Relaxed structures: CsCuCl3

Hydrostatic pressure was applied to CsCuCl3. The atoms and the lattice relaxed at each pressure.

CsCuCl3 (P63/mmc), at 0.5 GPa, spin-polarized, relaxed in PBE (VASP):
{"group": "P6_3/mmc", "cell": {"a": 7.25, "c": 5.996}, "sites": [["Cl", "6h", 0.1545, 0.309, 0.25], ["Cs", "2d", "1/3", "2/3", 0.75], ["Cu", "2a", 0, 0, 0]]}

CsCuCl3 (P63/mmc), at 1.5 GPa, spin-polarized, relaxed in PBE (VASP):
{"group": "P6_3/mmc", "cell": {"a": 7.112, "c": 5.925}, "sites": [["Cl", "6h", 0.1576, 0.3152, 0.25], ["Cs", "2d", "1/3", "2/3", 0.75], ["Cu", "2a", 0, 0, 0]]}
